Relaxed structures: Tl3GeF7

Biaxial strain was applied to Tl3GeF7 in the (001) plane. Positive strain is tensile. Indices refer to the conventional cell of the ordered crystal (P4/mbm). The atoms and the rest of the lattice relaxed, so that the only stress is the imposed one.

Tl3GeF7 (P4/mbm), unstable to distortion according to a learned potential, relaxed in r2SCAN (VASP):
{"group": "P4/mbm", "cell": {"a": 7.948, "c": 5.941}, "sites": [["F", "2b", 0, 0, 0.5], ["F", "4g", 0.1609, 0.3391, 0], ["F", "8k", 0.1129, 0.6129, 0.2172], ["Ge", "2d", 0, 0.5, 0], ["Tl", "2a", 0, 0, 0], ["Tl", "4h", 0.1963, 0.3037, 0.5]]}

Tl3GeF7 (P4/mbm), unstable to distortion according to a learned potential, relaxed in PBEsol (GPAW):
{"group": "P4/mbm", "cell": {"a": 7.966, "c": 5.889}, "sites": [["F", "2b", 0, 0, 0.5], ["F", "4g", 0.1616, 0.3384, 0], ["F", "8k", 0.1132, 0.6132, 0.2208], ["Ge", "2d", 0, 0.5, 0], ["Tl", "2a", 0, 0, 0], ["Tl", "4h", 0.1954, 0.3046, 0.5]]}

Tl3GeF7 (P4/mbm), -1.6% biaxial strain in the (001) plane, relaxed in r2SCAN (VASP):
{"group": "P4/mbm", "cell": {"a": 7.822, "c": 6.044}, "sites": [["F", "2b", 0, 0, 0.5], ["F", "4g", 0.163, 0.337, 0], ["F", "8k", 0.1145, 0.6145, 0.2141], ["Ge", "2d", 0, 0.5, 0], ["Tl", "2a", 0, 0, 0], ["Tl", "4h", 0.1949, 0.3051, 0.5]]}

Tl3GeF7 (P4/mbm), -1.6% biaxial strain in the (001) plane, relaxed in PBEsol (GPAW):
{"group": "P4/mbm", "cell": {"a": 7.839, "c": 5.996}, "sites": [["F", "2b", 0, 0, 0.5], ["F", "4g", 0.1638, 0.3362, 0], ["F", "8k", 0.1148, 0.6148, 0.2176], ["Ge", "2d", 0, 0.5, 0], ["Tl", "2a", 0, 0, 0], ["Tl", "4h", 0.1942, 0.3058, 0.5]]}

Tl3GeF7 (P4/mbm), -0.8% biaxial strain in the (001) plane, relaxed in r2SCAN (VASP):
{"group": "P4/mbm", "cell": {"a": 7.885, "c": 5.991}, "sites": [["F", "2b", 0, 0, 0.5], ["F", "4g", 0.1619, 0.3381, 0], ["F", "8k", 0.1137, 0.6137, 0.2157], ["Ge", "2d", 0, 0.5, 0], ["Tl", "2a", 0, 0, 0], ["Tl", "4h", 0.1956, 0.3044, 0.5]]}

Tl3GeF7 (P4/mbm), -0.8% biaxial strain in the (001) plane, relaxed in PBEsol (GPAW):
{"group": "P4/mbm", "cell": {"a": 7.902, "c": 5.942}, "sites": [["F", "2b", 0, 0, 0.5], ["F", "4g", 0.1627, 0.3373, 0], ["F", "8k", 0.114, 0.614, 0.2192], ["Ge", "2d", 0, 0.5, 0], ["Tl", "2a", 0, 0, 0], ["Tl", "4h", 0.1948, 0.3052, 0.5]]}

Tl3GeF7 (P4/mbm), +0.8% biaxial strain in the (001) plane, relaxed in r2SCAN (VASP):
{"group": "P4/mbm", "cell": {"a": 8.012, "c": 5.892}, "sites": [["F", "2b", 0, 0, 0.5], ["F", "4g", 0.1598, 0.3402, 0], ["F", "8k", 0.1121, 0.6121, 0.2188], ["Ge", "2d", 0, 0.5, 0], ["Tl", "2a", 0, 0, 0], ["Tl", "4h", 0.1969, 0.3031, 0.5]]}

Tl3GeF7 (P4/mbm), +0.8% biaxial strain in the (001) plane, relaxed in PBEsol (GPAW):
{"group": "P4/mbm", "cell": {"a": 8.03, "c": 5.841}, "sites": [["F", "2b", 0, 0, 0.5], ["F", "4g", 0.1606, 0.3394, 0], ["F", "8k", 0.1124, 0.6124, 0.2224], ["Ge", "2d", 0, 0.5, 0], ["Tl", "2a", 0, 0, 0], ["Tl", "4h", 0.1959, 0.3041, 0.5]]}

Tl3GeF7 (P4/mbm), +1.6% biaxial strain in the (001) plane, relaxed in r2SCAN (VASP):
{"group": "P4/mbm", "cell": {"a": 8.076, "c": 5.845}, "sites": [["F", "2b", 0, 0, 0.5], ["F", "4g", 0.1588, 0.3412, 0], ["F", "8k", 0.1113, 0.6113, 0.2203], ["Ge", "2d", 0, 0.5, 0], ["Tl", "2a", 0, 0, 0], ["Tl", "4h", 0.1976, 0.3024, 0.5]]}

Tl3GeF7 (P4/mbm), +1.6% biaxial strain in the (001) plane, relaxed in PBEsol (GPAW):
{"group": "P4/mbm", "cell": {"a": 8.094, "c": 5.793}, "sites": [["F", "2b", 0, 0, 0.5], ["F", "4g", 0.1595, 0.3405, 0], ["F", "8k", 0.1116, 0.6116, 0.224], ["Ge", "2d", 0, 0.5, 0], ["Tl", "2a", 0, 0, 0], ["Tl", "4h", 0.1965, 0.3035, 0.5]]}

Tl3GeF7 (P4/mbm), +1.6% biaxial strain in the (001) plane, other dimensions held, relaxed in r2SCAN (VASP):
{"group": "P4/mbm", "cell": {"a": 8.076, "c": 5.941}, "sites": [["F", "2b", 0, 0, 0.5], ["F", "4g", 0.1587, 0.3413, 0], ["F", "8k", 0.1113, 0.6113, 0.2174], ["Ge", "2d", 0, 0.5, 0], ["Tl", "2a", 0, 0, 0], ["Tl", "4h", 0.1981, 0.3019, 0.5]]}

Tl3GeF7 (P4/mbm), +1.6% biaxial strain in the (001) plane, other dimensions held, relaxed in PBEsol (GPAW):
{"group": "P4/mbm", "cell": {"a": 8.094, "c": 5.889}, "sites": [["F", "2b", 0, 0, 0.5], ["F", "4g", 0.1594, 0.3406, 0], ["F", "8k", 0.1116, 0.6116, 0.221], ["Ge", "2d", 0, 0.5, 0], ["Tl", "2a", 0, 0, 0], ["Tl", "4h", 0.197, 0.303, 0.5]]}
